Relaxed structures: TaCrN

In TaCrN, a fraction x of the Cr atoms was replaced by Ru. Every composition used one cell of 12 atoms with 4 of these sites, and the atoms and the lattice relaxed.

TaCrN (P4/nmm), relaxed in r2SCAN+rVV10 (our DFT code):
{"group": "P4/nmm", "origin": 2, "cell": {"a": 2.988, "c": 7.36}, "sites": [["Cr", "2c", 0.25, 0.25, 0.4143], ["N", "2c", 0.25, 0.25, 0.1326], ["Ta", "2c", 0.25, 0.25, 0.8192]]}

TaCrN (P4/nmm), relaxed in mBEEF (VASP):
{"group": "P4/nmm", "origin": 2, "cell": {"a": 2.968, "c": 7.369}, "sites": [["Cr", "2c", 0.25, 0.25, 0.5839], ["N", "2c", 0.25, 0.25, 0.8668], ["Ta", "2c", 0.25, 0.25, 0.1834]]}

Ta4Cr3RuN4 (I4mm), relaxed in PBEsol (our DFT code):
{"group": "I4mm", "cell": {"a": 4.246, "c": 14.745}, "sites": [["Cr", "2a", 0, 0, 0.5433], ["Cr", "4b", 0, 0.5, 0.452], ["N", "2a", 0, 0, 0.1866], ["N", "2a", 0, 0, 0.6817], ["N", "4b", 0, 0.5, 0.3159], ["Ru", "2a", 0, 0, 0.0469], ["Ta", "2a", 0, 0, 0.339], ["Ta", "2a", 0, 0, 0.8367], ["Ta", "4b", 0, 0.5, 0.165]]}

Ta4Cr3RuN4 (I4mm), relaxed in mBEEF (VASP):
{"group": "I4mm", "cell": {"a": 4.22, "c": 14.887}, "sites": [["Cr", "2a", 0, 0, 0.5422], ["Cr", "4b", 0, 0.5, 0.453], ["N", "2a", 0, 0, 0.1864], ["N", "2a", 0, 0, 0.6833], ["N", "4b", 0, 0.5, 0.3138], ["Ru", "2a", 0, 0, 0.0465], ["Ta", "2a", 0, 0, 0.3418], ["Ta", "2a", 0, 0, 0.8409], ["Ta", "4b", 0, 0.5, 0.1626]]}

Ta2CrRuN2 (P4mm), relaxed in r2SCAN (our DFT code):
{"group": "P4mm", "cell": {"a": 3.013, "c": 7.573}, "sites": [["Cr", "1a", 0, 0, 0.3943], ["N", "1a", 0, 0, 0.125], ["N", "1b", 0.5, 0.5, 0.8729], ["Ru", "1b", 0.5, 0.5, 0.5952], ["Ta", "1a", 0, 0, 0.8335], ["Ta", "1b", 0.5, 0.5, 0.1791]]}

Ta2CrRuN2 (P4mm), relaxed in PBEsol (our DFT code):
{"group": "P4mm", "cell": {"a": 3.008, "c": 7.487}, "sites": [["Cr", "1a", 0, 0, 0.3942], ["N", "1a", 0, 0, 0.1287], ["N", "1b", 0.5, 0.5, 0.8722], ["Ru", "1b", 0.5, 0.5, 0.5945], ["Ta", "1a", 0, 0, 0.8361], ["Ta", "1b", 0.5, 0.5, 0.1743]]}

Ta2CrRuN2 (P4mm), relaxed in LDA (Quantum ESPRESSO):
{"group": "P4mm", "cell": {"a": 2.991, "c": 7.425}, "sites": [["Cr", "1a", 0, 0, 0.3945], ["N", "1a", 0, 0, 0.1293], ["N", "1b", 0.5, 0.5, 0.8719], ["Ru", "1b", 0.5, 0.5, 0.5939], ["Ta", "1a", 0, 0, 0.8365], ["Ta", "1b", 0.5, 0.5, 0.1738]]}

Ta2CrRuN2 (P4mm), relaxed in r2SCAN+rVV10 (our DFT code):
{"group": "P4mm", "cell": {"a": 3.008, "c": 7.548}, "sites": [["Cr", "1a", 0, 0, 0.3945], ["N", "1a", 0, 0, 0.125], ["N", "1b", 0.5, 0.5, 0.8733], ["Ru", "1b", 0.5, 0.5, 0.595], ["Ta", "1a", 0, 0, 0.8334], ["Ta", "1b", 0.5, 0.5, 0.1788]]}

Ta2CrRuN2 (P4mm), relaxed in mBEEF (VASP):
{"group": "P4mm", "cell": {"a": 2.995, "c": 7.542}, "sites": [["Cr", "1a", 0, 0, 0.395], ["N", "1a", 0, 0, 0.1238], ["N", "1b", 0.5, 0.5, 0.8719], ["Ru", "1b", 0.5, 0.5, 0.5948], ["Ta", "1a", 0, 0, 0.8319], ["Ta", "1b", 0.5, 0.5, 0.1825]]}

Ta2CrRuN2 (P4mm), relaxed in HSE06 (our DFT code):
{"group": "P4mm", "cell": {"a": 3.006, "c": 7.535}, "sites": [["Cr", "1a", 0, 0, 0.3946], ["N", "1a", 0, 0, 0.1231], ["N", "1b", 0.5, 0.5, 0.8722], ["Ru", "1b", 0.5, 0.5, 0.5951], ["Ta", "1a", 0, 0, 0.8336], ["Ta", "1b", 0.5, 0.5, 0.1814]]}

Ta4CrRu3N4 (I4mm), relaxed in PBEsol (our DFT code):
{"group": "I4mm", "cell": {"a": 4.25, "c": 15.344}, "sites": [["Cr", "2a", 0, 0, 0.9477], ["N", "2a", 0, 0, 0.3092], ["N", "2a", 0, 0, 0.8151], ["N", "4b", 0, 0.5, 0.1886], ["Ru", "2a", 0, 0, 0.4423], ["Ru", "4b", 0, 0.5, 0.0523], ["Ta", "2a", 0, 0, 0.167], ["Ta", "2a", 0, 0, 0.6685], ["Ta", "4b", 0, 0.5, 0.3342]]}

Ta4CrRu3N4 (I4mm), relaxed in mBEEF (VASP):
{"group": "I4mm", "cell": {"a": 4.234, "c": 15.426}, "sites": [["Cr", "2a", 0, 0, 0.9476], ["N", "2a", 0, 0, 0.3089], ["N", "2a", 0, 0, 0.8125], ["N", "4b", 0, 0.5, 0.1889], ["Ru", "2a", 0, 0, 0.4423], ["Ru", "4b", 0, 0.5, 0.0528], ["Ta", "2a", 0, 0, 0.1657], ["Ta", "2a", 0, 0, 0.6662], ["Ta", "4b", 0, 0.5, 0.3367]]}

TaRuN (P4/nmm), relaxed in mBEEF (VASP):
{"group": "P4/nmm", "origin": 2, "cell": {"a": 2.986, "c": 7.901}, "sites": [["N", "2c", 0.25, 0.25, 0.118], ["Ru", "2c", 0.25, 0.25, 0.3847], ["Ta", "2c", 0.25, 0.25, 0.8313]]}

TaRuN (P4/nmm), relaxed in HSE06 (our DFT code):
{"group": "P4/nmm", "origin": 2, "cell": {"a": 2.999, "c": 7.872}, "sites": [["N", "2c", 0.25, 0.25, 0.1177], ["Ru", "2c", 0.25, 0.25, 0.3836], ["Ta", "2c", 0.25, 0.25, 0.8331]]}
